Relaxed structures: Si3N4

In Si3N4, one N atom in 16 was replaced by C, O or S. All runs used one cell of 28 atoms, in which the atoms and the lattice relaxed.

S substituting for N in Si3N4 (I-43d), 1 in 16, relaxed in PBEsol (Quantum ESPRESSO):
{"group": "R3", "cell": {"a": 9.306, "c": 11.256}, "sites": [["N", "3a", 0, 0, 0.2192], ["N", "3a", 0, 0, 0.4709], ["N", "3a", 0, 0, 0.9738], ["N", "9b", 0.0092, 0.4702, 0.5126], ["N", "9b", 0.0111, 0.5378, 0.2569], ["N", "9b", 0.0205, 0.5429, 0.7603], ["N", "9b", 0.0281, 0.4826, 0.0099], ["S", "3a", 0, 0, 0.7284], ["Si", "9b", 0.0404, 0.833, 0.4589], ["Si", "9b", 0.0467, 0.2045, 0.2078], ["Si", "9b", 0.0472, 0.8387, 0.9568], ["Si", "9b", 0.0496, 0.2474, 0.706]]}
